Sc4NS (C2/m)

The starting structure is a calculated one from the Alexandria database (agm005890350).

How was it computed?
r2SCAN: meta-GGA DFT (our DFT code), gave the structure
HSE06: hybrid DFT (our DFT code), at the r2SCAN geometry
PBEsol: plane-wave DFT (our DFT code), relaxed for itself
PET-OMat-S: machine-learned potential, relaxed for itself

Computing times, on virtual CPUs of a shared AMD EPYC server
Method | k-points | One run
r2SCAN (our DFT code) | 12×12×7 | 70 s on 2 CPUs
r2SCAN (VASP) | 12×12×7 | not given
PBEsol (our DFT code) | 12×12×7 | 67 s on 1 CPU
r2SCAN (our DFT code, second run) | 12×12×7 | 72 s on 2 CPUs
HSE06 (our DFT code) | 11×11×7 | 73 s on 8 CPUs
PET-OMat-S | n/a | under 1 s on 1 CPU
One run is the wall time to compute the 6-atom cell from scratch, at fixed geometry with those k-points, plus any analysis of its bands, orbitals and charges, which differs between methods.

The formation energy's elemental references include the S8 molecule. HSE06 tends to make a metal's bands too wide and its moments too large, so a GGA is often nearer to measurement. The density of states is a broadened average over interpolated bands, and can be 20% or more from the value at the Fermi level itself.

Where are the atoms?
The crystal is monoclinic (C2/m). Its primitive cell in fractional coordinates:
a, b, c = 5.738, 5.738, 6.052 Å; α, β, γ = 99.32°, 99.32°, 34.25°
N 0 0 0
S 0.5 0.5 0.5
Sc 0.1246 0.1246 0.3317
Sc 0.8754 0.8754 0.6683
Sc 0.3845 0.3845 0.1043
Sc 0.6155 0.6155 0.8957

What does the calculation predict?
Property | Method and value
Formation energy (eV/atom) | r2SCAN gives −1.385, PBEsol gives −1.331, PET-OMat-S gives −1.224
Volume per atom (Å³) | r2SCAN gives 18.42, PBEsol gives 17.84, PET-OMat-S gives 18.52
Bulk modulus (GPa) | PBEsol gives 83, PET-OMat-S gives 75
Density of states at E_F (states/eV per atom) | r2SCAN gives 0.57, HSE06 gives 0.42, PBEsol gives 0.58
Shear modulus (GPa) | PBEsol gives 45, PET-OMat-S gives 41
Debye temperature from elasticity (K) | PBEsol gives 453, PET-OMat-S gives 438
Highest phonon at Γ (cm⁻¹) | PBEsol gives 458, PET-OMat-S gives 435

It has no band gap in r2SCAN, and the states at the Fermi level are mainly Sc d. It has none in HSE06 either.

What is known of its stability?
At 0 K, PBEsol finds no imaginary vibration at the zone centre.